Relaxed structures: InAlPAs

In InAlPAs, one As atom in 7 was replaced by Ge or Se. All runs used one cell of 28 atoms, in which the atoms and the lattice relaxed.

Ge substituting for As in InAlPAs (R3m), 1 in 7, relaxed in LDA (GPAW):
{"group": "R3", "cell": {"a": 10.706, "c": 19.876}, "sites": [["Al", "3a", 0, 0, 0.1446], ["Al", "9b", 0.0477, 0.8105, 0.8116], ["Al", "9b", 0.1417, 0.4282, 0.1445], ["As", "9b", 0.0467, 0.8093, 0.4393], ["As", "9b", 0.1435, 0.4292, 0.7718], ["Ge", "3a", 0, 0, 0.7731], ["In", "3a", 0, 0, 0.6449], ["In", "9b", 0.05, 0.8109, 0.3085], ["In", "9b", 0.1431, 0.4283, 0.6407], ["P", "3a", 0, 0, 0.2627], ["P", "9b", 0.0485, 0.8082, 0.9298], ["P", "9b", 0.1436, 0.43, 0.2621]]}

Se substituting for As in InAlPAs (R3m), 1 in 7, relaxed in LDA (GPAW):
{"group": "R3", "cell": {"a": 10.7, "c": 19.945}, "sites": [["Al", "3a", 0, 0, 0.8547], ["Al", "9b", 0.049, 0.2387, 0.5212], ["Al", "9b", 0.1373, 0.7156, 0.8533], ["As", "9b", 0.0472, 0.2382, 0.8944], ["As", "9b", 0.1442, 0.7156, 0.2275], ["In", "3a", 0, 0, 0.3661], ["In", "9b", 0.0483, 0.2384, 0.0252], ["In", "9b", 0.1423, 0.7123, 0.3586], ["P", "3a", 0, 0, 0.7376], ["P", "9b", 0.0493, 0.2414, 0.4041], ["P", "9b", 0.144, 0.7145, 0.7371], ["Se", "3a", 0, 0, 0.2271]]}
